Relaxed structures: WO3

Biaxial strain was applied to WO3 in the (010) plane. Positive strain is tensile. The atoms and the rest of the lattice relaxed, so that the only stress is the imposed one.

WO3 (Cmcm), relaxed in vdW-DF-cx (SIESTA):
{"group": "Cmcm", "cell": {"a": 5.471, "b": 5.487, "c": 7.508}, "sites": [["O", "4b", 0, 0.5, 0], ["O", "8g", 0.2497, 0.2303, 0.75], ["W", "4c", 0, 0.4428, 0.75]]}

WO3 (Cmcm), +0.8% biaxial strain in the (010) plane, relaxed in PBE (VASP):
{"group": "Cmcm", "cell": {"a": 5.557, "b": 5.494, "c": 7.598}, "sites": [["O", "4b", 0, 0.5, 0], ["O", "8g", 0.2469, 0.235, 0.75], ["W", "4c", 0, 0.4463, 0.75]]}

WO3 (Cmcm), +0.8% biaxial strain in the (010) plane, relaxed in vdW-DF-cx (SIESTA):
{"group": "Cmcm", "cell": {"a": 5.515, "b": 5.442, "c": 7.57}, "sites": [["O", "4b", 0, 0.5, 0], ["O", "8g", 0.2491, 0.2333, 0.75], ["W", "4c", 0, 0.4472, 0.75]]}

WO3 (Cmcm), +1.6% biaxial strain in the (010) plane, relaxed in PBE (VASP):
{"group": "Cmcm", "cell": {"a": 5.601, "b": 5.455, "c": 7.658}, "sites": [["O", "4b", 0, 0.5, 0], ["O", "8g", 0.2461, 0.237, 0.75], ["W", "4c", 0, 0.4494, 0.75]]}

WO3 (Cmcm), +1.6% biaxial strain in the (010) plane, relaxed in vdW-DF-cx (SIESTA):
{"group": "Cmcm", "cell": {"a": 5.558, "b": 5.402, "c": 7.63}, "sites": [["O", "4b", 0, 0.5, 0], ["O", "8g", 0.2484, 0.2361, 0.75], ["W", "4c", 0, 0.4511, 0.75]]}

WO3 (Cmcm), +2.4% biaxial strain in the (010) plane, relaxed in PBE (VASP):
{"group": "Cmcm", "cell": {"a": 5.645, "b": 5.418, "c": 7.718}, "sites": [["O", "4b", 0, 0.5, 0], ["O", "8g", 0.2453, 0.239, 0.75], ["W", "4c", 0, 0.4521, 0.75]]}

WO3 (Cmcm), +2.4% biaxial strain in the (010) plane, relaxed in vdW-DF-cx (SIESTA):
{"group": "Cmcm", "cell": {"a": 5.602, "b": 5.365, "c": 7.69}, "sites": [["O", "4b", 0, 0.5, 0], ["O", "8g", 0.2477, 0.238, 0.75], ["W", "4c", 0, 0.454, 0.75]]}

WO3 (Cmcm), +2.4% biaxial strain in the (010) plane, other dimensions held, relaxed in PBE (VASP):
{"group": "Cmcm", "cell": {"a": 5.645, "b": 5.537, "c": 7.718}, "sites": [["O", "4b", 0, 0.5, 0], ["O", "8g", 0.2442, 0.2404, 0.75], ["W", "4c", 0, 0.4486, 0.75]]}

WO3 (Cmcm), +2.4% biaxial strain in the (010) plane, other dimensions held, relaxed in vdW-DF-cx (SIESTA):
{"group": "Cmcm", "cell": {"a": 5.602, "b": 5.487, "c": 7.69}, "sites": [["O", "4b", 0, 0.5, 0], ["O", "8g", 0.2466, 0.2392, 0.75], ["W", "4c", 0, 0.4502, 0.75]]}
